Crystal record: AuBiO2 (P3m1)

The starting structure is that of BeO (P6_3mc), with Be replaced by equal parts of Au and Bi in one ordered arrangement.

We optimised the atoms and lattice with plane-wave PBEsol in VASP, keeping the symmetry. We then ran the hybrid HSE06@PBE (GPAW) on the result. For comparison we relaxed it with the machine-learned potential MACE-MPA-0.

Computing times, on virtual CPUs of a shared server
Method | k-points | One run
PBEsol (VASP) | 11×11×8 | not given
LAK (VASP) | 11×11×8 | not given
HSE06@PBE (GPAW) | 6×6×4 | 4.8 min on 2 CPUs
MACE-MPA-0 | n/a | under 1 s on 1 CPU
One run is the wall time to compute the 4-atom cell from scratch, at fixed geometry with those k-points, plus any analysis of its bands, orbitals and charges, which differs between methods.

A machine-learned potential finds that this structure, once disturbed, distorts and gains at least 230 meV per atom. Spin-orbit coupling is left out of the properties listed below, though the crystal holds Bi.

{"space_group": "P3m1 (No. 156)", "abc_angstrom": [3.989, 3.989, 5.027], "angles": [90, 90, 120], "sites": [["O", "1b", 0.3333, 0.6667, 0.4707], ["O", "1c", 0.6667, 0.3333, 0.8528], ["Au", "1b", 0.3333, 0.6667, 0.9944], ["Bi", "1c", 0.6667, 0.3333, 0.437]]}

Band gap (eV): PBEsol gives 0.78, HSE06@PBE gives 2.02
Formation energy (eV/atom): PBEsol gives −0.359, MACE-MPA-0 gives −0.494
Volume per atom (Å³): PBEsol gives 17.32, MACE-MPA-0 gives 18.75
Harmonic-mean electron mass (m_e): PBEsol gives 0.635
Harmonic-mean hole mass (m_e): PBEsol gives 1.13

In PBEsol the gap is direct; the valence edge is mainly Au d and O p; the conduction edge is mainly Au s and O p. In GPAW, PBEsol gives a band gap of 0.87 eV, a harmonic-mean electron mass of 0.715 m_e and a harmonic-mean hole mass of 1.23 m_e.

At 0 K, MACE-MPA-0 finds a vibration that is very soft or unstable.